Computed properties of HfRuNiZn (Pmmm)

HfRuNiZn was built from ScRuNiZn (Pmmm) by replacing Sc by Hf.

Method
Structure relaxed by r2SCAN in our DFT code. Relaxed separately: PBEsol (our DFT code).

Computing times, on virtual CPUs of a shared AMD EPYC server
Method | k-points | One run
r2SCAN (our DFT code) | 12×10×10 | 51 s on 1 CPU
PBEsol (our DFT code) | 12×10×10 | 36 s on 1 CPU
rSCAN (VASP) | 12×10×10 | not given
HSE06 (our DFT code) | 10×8×8 | 52 s on 4 CPUs
HISS (our DFT code) | 10×8×8 | 45 s on 4 CPUs
PBEsol+DMFT (w2dynamics) | 14×12×12 | not given
One run is the wall time to compute the 4-atom cell from scratch, at fixed geometry with those k-points, plus any analysis of its bands, orbitals and charges, which differs between methods. DMFT's k-points and times are for primitive cells, which can have fewer atoms, and one run covers its bands and all the iterations of its loop.

The properties listed below are for a state with no moment on Ni. The plasma energy is the unscreened one, from the bands' slopes on the Fermi surface, which was sampled on a fine grid of its own, and not on the k-mesh. It is not the plasmon's energy, which is shifted by transitions between bands. Among metals that have been measured, Drude fits to optical data mostly come within 10% of such values for simple and noble metals. They are up to about 40% lower for transition metals and their compounds, and lower still for strongly correlated ones. The mean over directions is a root mean square. Spin-orbit coupling can matter with Hf: in tests on metals with 5d elements, it lowered the plasma energy by 5% typically and 17% at most. The resistivity is only the part that phonons cause in a perfect, ordered crystal, by the Boltzmann equation with harmonic phonons and no thermal expansion. In tests, half of 74 compounds measured 1.1 to 2 times r2SCAN's value, or 1.2 to 2.1 times PBEsol's, in part from their defects. A quarter measured more, carbides often several times as much, and a few about a third less than was computed. Spin-orbit coupling is left out, and can matter with Hf: in tests with Ta, W, Re, Ir and Pt, leaving it out put the resistivity 4 to 36% low. The mean over directions is the inverse of the mean conductivity, and is near a polycrystal's value.

Structure
The crystal is orthorhombic (Pmmm). Its primitive cell in extended XYZ format, in Å:
4
Lattice="3.3866 0 0 0 4.0696 0 0 0 4.1419" pbc="T T T"
Hf 0 0 0
Ni 1.693 0 2.071
Zn 0 2.035 2.071
Ru 1.693 2.035 0

Stability
At 0 K, r2SCAN finds no imaginary vibration in a supercell of 144 atoms.

Properties
Property | Method and value
Formation energy (eV/atom) | r2SCAN gives −0.463, PBEsol gives −0.440
Volume per atom (Å³) | r2SCAN gives 14.27, PBEsol gives 14.06
Resistivity from phonons at 300 K (mean over directions), in μΩ cm | r2SCAN gives 13.2, PBEsol gives 13.3
Drude plasma energy (mean over directions), in eV | r2SCAN gives 3.08, PBEsol gives 3.01

It has no band gap in r2SCAN. It has none in HSE06 or HISS either. Dynamical mean-field theory (PBEsol+DMFT in w2dynamics; U = 8.5 eV and J = 0.93 eV on Ni d; U = 4.7 eV and J = 0.62 eV on Ru d) describes the paramagnet at 600 K. Such results depend on U and J. The paramagnet is a Fermi liquid. It has a mass enhancement of 1.1 and no large unscreened d moment.